Relaxed structures: KCuS

In KCuS, one K atom in 8 was replaced by Ag or Ba. All runs used one cell of 24 atoms, in which the atoms and the lattice relaxed.

KCuS (P63/mmc), relaxed in r2SCAN:
{"group": "P6_3/mmc", "cell": {"a": 3.959, "c": 9.491}, "sites": [["Cu", "2d", "1/3", "2/3", 0.75], ["K", "2a", 0, 0, 0], ["S", "2c", "1/3", "2/3", 0.25]]}

KCuS (P63/mmc), relaxed in PBEsol:
{"group": "P6_3/mmc", "cell": {"a": 3.917, "c": 9.47}, "sites": [["Cu", "2c", "1/3", "2/3", 0.25], ["K", "2a", 0, 0, 0], ["S", "2d", "1/3", "2/3", 0.75]]}

KCuS (P63/mmc), relaxed in r2SCAN+D3(BJ):
{"group": "P6_3/mmc", "cell": {"a": 3.937, "c": 9.336}, "sites": [["Cu", "2d", "1/3", "2/3", 0.75], ["K", "2a", 0, 0, 0], ["S", "2c", "1/3", "2/3", 0.25]]}

Ag substituting for K in KCuS (P63/mmc), 1 in 8, relaxed in r2SCAN:
24
Lattice="7.8936 -0.0005 -0.0414 -3.9473 6.8358 0.0414 -0.0492 0.0284 9.3815" pbc="T T T"
K 3.888 0.049 -0.019
S 3.932 4.635 2.172
Cu 1.954 5.77 2.22
S 5.903 1.2 2.332
Cu -0.01 2.285 2.337
Cu 3.939 2.331 2.303
S -0.021 4.606 2.331
Cu -2.015 5.787 2.268
S 1.975 1.206 2.426
K -0.017 0.03 4.688
K 3.956 0.048 4.674
K -1.988 3.48 4.701
K 1.983 3.495 4.688
S 0.005 2.343 6.949
Cu 1.932 1.164 7.039
S 3.948 2.314 7.045
S -1.964 5.742 7.043
Cu 5.967 1.179 7.108
Cu -0.003 4.607 7.073
Cu 3.968 4.607 7.156
S 1.996 5.752 7.204
K 1.835 3.295 9.378
K -1.954 3.421 9.395
Ag 3.497 6.174 9.378

Ag substituting for K in KCuS (P63/mmc), 1 in 8, relaxed in PBEsol:
24
Lattice="7.8105 -0.0057 -0.0605 -3.9102 6.7613 0.0605 -0.0714 0.0412 9.39" pbc="T T T"
K 3.842 0.047 -0.03
S 3.875 4.604 2.139
Cu 1.909 5.716 2.229
S 5.825 1.201 2.342
Cu 3.886 2.324 2.303
S -0.039 4.567 2.343
Cu -2 5.736 2.285
S 1.943 1.209 2.449
Cu -0.023 2.277 2.362
K -0.028 0.038 4.692
K 3.911 0.06 4.664
K -1.978 3.46 4.72
K 1.954 3.469 4.692
S 0.001 2.33 6.935
Cu 1.909 1.161 7.022
S 3.9 2.293 7.041
S -1.947 5.688 7.042
Cu 5.893 1.179 7.099
Cu -0.004 4.57 7.081
Cu 3.921 4.553 7.155
S 1.975 5.701 7.244
K 1.764 3.223 9.387
K -1.955 3.394 9.414
Ag 3.374 6.012 9.387

Ag substituting for K in KCuS (P63/mmc), 1 in 8, relaxed in r2SCAN+D3(BJ):
24
Lattice="7.8458 0.0038 -0.0233 -3.9196 6.7966 0.0233 -0.0284 0.0164 9.1697" pbc="T T T"
K 3.876 0.042 -0.01
Cu 0 2.256 2.246
Cu 3.926 2.3 2.25
S 3.917 4.581 2.155
Cu -2.006 5.737 2.186
Cu 1.965 5.718 2.155
S 1.969 1.18 2.345
S 5.882 1.171 2.261
S -0.012 4.566 2.268
K -0.014 0.012 4.582
K 3.937 0.03 4.578
K -1.973 3.442 4.586
K 1.976 3.459 4.582
S 0.006 2.313 6.819
Cu 1.923 1.146 6.917
S 3.929 2.29 6.896
Cu -0.002 4.568 6.914
S -1.958 5.697 6.902
Cu 5.94 1.149 6.978
Cu 3.938 4.579 7.009
S 1.978 5.701 7.009
K 1.878 3.321 9.167
K -1.933 3.395 9.173
Ag 3.613 6.326 9.167

Ba substituting for K in KCuS (P63/mmc), 1 in 8, spin-polarized, relaxed in r2SCAN:
{"group": "P-3m1", "cell": {"a": 7.937, "c": 9.527}, "sites": [["Ba", "1a", 0, 0, 0], ["Cu", "2d", "1/3", "2/3", 0.7509], ["Cu", "6i", 0.1678, 0.3355, 0.247], ["K", "1b", 0, 0, 0.5], ["K", "3e", 0, 0.5, 0], ["K", "3f", 0, 0.5, 0.5], ["S", "2d", "1/3", "2/3", 0.2523], ["S", "6i", 0.1667, 0.3334, 0.7511]]}

Ba substituting for K in KCuS (P63/mmc), 1 in 8, spin-polarized, relaxed in PBEsol:
{"group": "P-3m1", "cell": {"a": 7.85, "c": 9.474}, "sites": [["Ba", "1a", 0, 0, 0], ["Cu", "2d", "1/3", "2/3", 0.7519], ["Cu", "6i", 0.1676, 0.3353, 0.2464], ["K", "1b", 0, 0, 0.5], ["K", "3e", 0, 0.5, 0], ["K", "3f", 0, 0.5, 0.5], ["S", "2d", "1/3", "2/3", 0.252], ["S", "6i", 0.1666, 0.3332, 0.7525]]}

Ba substituting for K in KCuS (P63/mmc), 1 in 8, spin-polarized, relaxed in r2SCAN+D3(BJ):
{"group": "P-3m1", "cell": {"a": 7.888, "c": 9.386}, "sites": [["Ba", "1a", 0, 0, 0], ["Cu", "2d", "1/3", "2/3", 0.7505], ["Cu", "6i", 0.1678, 0.3355, 0.2473], ["K", "1b", 0, 0, 0.5], ["K", "3e", 0, 0.5, 0], ["K", "3f", 0, 0.5, 0.5], ["S", "2d", "1/3", "2/3", 0.2523], ["S", "6i", 0.1668, 0.3335, 0.7502]]}
